Computed properties of TiNbWN3 (Pm)

This crystal was derived from TiTaWN3 (Pm; itself made from WN by substitution) by replacing Ta by Nb.

The geometry is from r2SCAN (VASP, 520 eV cutoff) under symmetry constraints. Values from the machine-learned potential MACE-MPA-0 follow a separate relaxation.

Computing times, on virtual CPUs of a shared Intel Xeon server
Method | k-points | One run
r2SCAN (VASP) | 6×12×5 | 3.4 min on 8 CPUs
r2SCAN+rVV10 (VASP) | 6×12×5 | 7.1 min on 4 CPUs
MACE-MPA-0 | n/a | under 1 s on 1 CPU
One run is the wall time to compute the 12-atom cell from scratch, at fixed geometry with those k-points, plus any analysis of its bands, orbitals and charges, which differs between methods.

The density of states is a broadened average over interpolated bands, and can be 20% or more from the value at the Fermi level itself.

Property | Method and value
Formation energy (eV/atom) | r2SCAN gives −1.247, MACE-MPA-0 gives −0.972
Volume per atom (Å³) | r2SCAN gives 10.22, MACE-MPA-0 gives 10.15
Bulk modulus (GPa) | MACE-MPA-0 gives 347
Density of states within 0.4 eV of E_F (states/eV per atom) | r2SCAN gives 0.21

It has no band gap in r2SCAN.

At 0 K, MACE-MPA-0 finds no imaginary vibration in a supercell of 24 atoms.

data_TiNbWN3
_symmetry_space_group_name_H-M 'Pm'
_symmetry_Int_Tables_number 6
_cell_length_a 5.753
_cell_length_b 2.892
_cell_length_c 7.542
_cell_angle_alpha 90
_cell_angle_beta 102.27
_cell_angle_gamma 90
loop_
_atom_site_label
_atom_site_fract_x
_atom_site_fract_y
_atom_site_fract_z
N1 0.1118 0.5 0.9488
N2 0.4395 0 0.7726
N3 0.7821 0.5 0.6094
N4 0.1136 0 0.446
N5 0.4381 0.5 0.2762
N6 0.7816 0 0.1132
Ti1 0.4995 0 0.4992
Ti2 0.8327 0.5 0.335
Nb1 0.8325 0 0.8296
Nb2 0.5007 0.5 0.0038
W1 0.1672 0.5 0.662
W2 0.1675 0 0.1707